Relaxed structures: TiCo2Si6

Biaxial strain was applied to TiCo2Si6 in the (11-20) plane. Positive strain is tensile. Indices refer to the conventional cell of the ordered crystal (P-3m1). The atoms and the rest of the lattice relaxed, so that the only stress is the imposed one.

TiCo2Si6 (P-3m1), relaxed in PBEsol (GPAW):
{"group": "P-3m1", "cell": {"a": 3.64, "c": 10.853}, "sites": [["Co", "2d", "1/3", "2/3", 0.1494], ["Si", "2c", 0, 0, 0.2375], ["Si", "2d", "1/3", "2/3", 0.3576], ["Si", "2d", "1/3", "2/3", 0.9351], ["Ti", "1b", 0, 0, 0.5]]}

TiCo2Si6 (P-3m1), -1% biaxial strain in the (11-20) plane, relaxed in r2SCAN (VASP):
{"group": "C2/m", "cell": {"a": 6.253, "b": 3.677, "c": 10.724, "beta": 90.0}, "sites": [["Co", "4i", 0.167, 0.5, 0.8513], ["Si", "4i", 0.0023, 0, 0.7647], ["Si", "4i", 0.1658, 0.5, 0.6437], ["Si", "4i", 0.1684, 0.5, 0.0654], ["Ti", "2c", 0, 0, 0.5]]}

TiCo2Si6 (P-3m1), -1% biaxial strain in the (11-20) plane, relaxed in PBEsol (GPAW):
{"group": "C2/m", "cell": {"a": 6.242, "b": 3.675, "c": 10.744, "beta": 90.0}, "sites": [["Co", "4i", 0.1669, 0.5, 0.8506], ["Si", "4i", 0.0023, 0, 0.7627], ["Si", "4i", 0.1653, 0.5, 0.6417], ["Si", "4i", 0.1686, 0.5, 0.0656], ["Ti", "2c", 0, 0, 0.5]]}

TiCo2Si6 (P-3m1), -2% biaxial strain in the (11-20) plane, relaxed in r2SCAN (VASP):
{"group": "C2/m", "cell": {"a": 6.19, "b": 3.708, "c": 10.615, "beta": 90.0}, "sites": [["Co", "4i", 0.1674, 0.5, 0.8513], ["Si", "4i", 0.0045, 0, 0.7648], ["Si", "4i", 0.1645, 0.5, 0.6429], ["Si", "4i", 0.1701, 0.5, 0.0661], ["Ti", "2c", 0, 0, 0.5]]}

TiCo2Si6 (P-3m1), -2% biaxial strain in the (11-20) plane, relaxed in PBEsol (GPAW):
{"group": "C2/m", "cell": {"a": 6.179, "b": 3.709, "c": 10.636, "beta": 90.0}, "sites": [["Co", "4i", 0.1672, 0.5, 0.8506], ["Si", "4i", 0.0046, 0, 0.7628], ["Si", "4i", 0.1636, 0.5, 0.6409], ["Si", "4i", 0.1706, 0.5, 0.0663], ["Ti", "2c", 0, 0, 0.5]]}

TiCo2Si6 (P-3m1), -3% biaxial strain in the (11-20) plane, relaxed in r2SCAN (VASP):
{"group": "C2/m", "cell": {"a": 6.127, "b": 3.741, "c": 10.507, "beta": 90.0}, "sites": [["Co", "4i", 0.1676, 0.5, 0.8513], ["Si", "4i", 0.0066, 0, 0.7646], ["Si", "4i", 0.1627, 0.5, 0.6419], ["Si", "4i", 0.1721, 0.5, 0.0668], ["Ti", "2c", 0, 0, 0.5]]}

TiCo2Si6 (P-3m1), -3% biaxial strain in the (11-20) plane, relaxed in PBEsol (GPAW):
{"group": "C2/m", "cell": {"a": 6.116, "b": 3.744, "c": 10.527, "beta": 90.0}, "sites": [["Co", "4i", 0.1674, 0.5, 0.8506], ["Si", "4i", 0.0067, 0, 0.7628], ["Si", "4i", 0.1616, 0.5, 0.64], ["Si", "4i", 0.1727, 0.5, 0.067], ["Ti", "2c", 0, 0, 0.5]]}

TiCo2Si6 (P-3m1), -3% biaxial strain in the (11-20) plane, other dimensions held, relaxed in r2SCAN (VASP):
{"group": "C2/m", "cell": {"a": 6.127, "b": 3.647, "c": 10.507, "beta": 90.0}, "sites": [["Co", "4i", 0.1671, 0.5, 0.8509], ["Si", "4i", 0.0037, 0, 0.7635], ["Si", "4i", 0.1645, 0.5, 0.6417], ["Si", "4i", 0.1697, 0.5, 0.0662], ["Ti", "2c", 0, 0, 0.5]]}

TiCo2Si6 (P-3m1), -3% biaxial strain in the (11-20) plane, other dimensions held, relaxed in PBEsol (GPAW):
{"group": "C2/m", "cell": {"a": 6.116, "b": 3.641, "c": 10.527, "beta": 90.0}, "sites": [["Co", "4i", 0.167, 0.5, 0.8501], ["Si", "4i", 0.0036, 0, 0.7614], ["Si", "4i", 0.1639, 0.5, 0.6396], ["Si", "4i", 0.17, 0.5, 0.0663], ["Ti", "2c", 0, 0, 0.5]]}
